Tetragonal La5SbBi4 from first principles

La5SbBi4 was built from Y5SbBi4 (I4/m) by replacing Y by La.

Method
Structure relaxed by r2SCAN in the program VASP. Relaxed separately: PBEsol (VASP), the machine-learned potential MACE-MPA-0 and vdW-DF3-opt1 (Quantum ESPRESSO).

Computing times, on virtual CPUs of a shared Intel Xeon server
Method | k-points | One run
r2SCAN (VASP) | 6×6×6 | not given
PBEsol (VASP) | 6×6×6 | not given
vdW-DF3-opt1 (Quantum ESPRESSO) | 6×6×6 | 8.3 min on 8 CPUs
HSE06 (VASP) | 6×6×6 | not given
MACE-MPA-0 | n/a | under 1 s on 1 CPU
One run is the wall time to compute the 10-atom cell from scratch, at fixed geometry with those k-points, plus any analysis of its bands, orbitals and charges, which differs between methods. HSE06 (VASP) takes its exact exchange from every second k-point along each axis.

vdW-DF3-opt1 is a nonlocal van der Waals functional of the third generation, whose exchange and kernel were fitted together to molecular dimers. The density of states is a broadened average over interpolated bands, and can be 20% or more from the value at the Fermi level itself.

Structure
data_La5SbBi4
_symmetry_space_group_name_H-M 'I4/m'
_symmetry_Int_Tables_number 87
_cell_length_a 10.494
_cell_length_b 10.494
_cell_length_c 6.637
_cell_angle_alpha 90
_cell_angle_beta 90
_cell_angle_gamma 90
loop_
_atom_site_label
_atom_site_fract_x
_atom_site_fract_y
_atom_site_fract_z
La1 0 0 0
La2 0.2026 0.4008 0
Sb1 0 0 0.5
Bi1 0.3002 0.0992 0

Stability
At 0 K, MACE-MPA-0 finds no imaginary vibration in a supercell of 80 atoms.

Properties
Property | r2SCAN | PBEsol | MACE-MPA-0 | vdW-DF3-opt1
Formation energy (eV/atom) | −1.367 | −1.102 | −1.112 | −1.146
Volume per atom (Å³) | 36.54 | 34.84 | 36.81 | 35.18
Bulk modulus (GPa) | n/a | n/a | 49 | n/a
Density of states at E_F (states/eV per atom) | 0.07 | 0.15 | n/a | 0.13

It has no band gap in r2SCAN, and the states at the Fermi level are mainly Bi p and La d. It has none in HSE06 either.